Monoclinic Al3B3N4As2 from first principles

This crystal was modelled from Al3B3N4P2 (Cm; itself made from BN by substitution) by replacing P by As.

How was it computed?
Structure relaxed by LDA in the program VASP. Relaxed separately: the machine-learned potential PET-OMAD-S.

Computing times, on virtual CPUs of a shared server
Method | k-points | One run
LDA (VASP) | 10×10×10 | 4.1 min on 12 CPUs
PET-OMAD-S | n/a | under 1 s on 1 CPU
One run is the wall time to compute the 12-atom cell from scratch, at fixed geometry with those k-points, plus any analysis of its bands, orbitals and charges, which differs between methods.

The cell's proportions changed by 35% as it relaxed. A machine-learned potential finds that this structure, once disturbed, distorts and gains at least 38 meV per atom. The density of states is a broadened average over interpolated bands, and can be 20% or more from the value at the Fermi level itself.

Where are the atoms?
data_Al3B3N4As2
_symmetry_space_group_name_H-M 'Cm'
_symmetry_Int_Tables_number 8
_cell_length_a 15.146
_cell_length_b 2.875
_cell_length_c 8.829
_cell_angle_alpha 90
_cell_angle_beta 121.78
_cell_angle_gamma 90
loop_
_atom_site_label
_atom_site_fract_x
_atom_site_fract_y
_atom_site_fract_z
B1 0.0382 0 0.084
B2 0.3747 0 0.4626
B3 0.0298 0 0.5326
N1 0.5888 0 0.1484
N2 0.2664 0 0.3922
N3 0.2354 0 0.0363
N4 0.9258 0 0.4866
Al1 0.6934 0 0.4021
Al2 0.711 0 0.1233
Al3 0.276 0 0.8811
As1 0.8988 0 0.8531
As2 0.6281 0 0.5977

What does the calculation predict?
Property | LDA | PET-OMAD-S
Formation energy (eV/atom) | −0.518 | −0.408
Volume per atom (Å³) | 13.62 | 13.98
Density of states within 0.4 eV of E_F (states/eV per atom) | 0.18 | n/a

It has no band gap in LDA. Local-orbital vdW-DF-C09 in the program SIESTA has no result, as its relaxation didn't settle in 14 steps.

What is known of its stability?
At 0 K, PET-OMAD-S finds it unstable, with imaginary vibration at the zone centre (down to 75i cm⁻¹).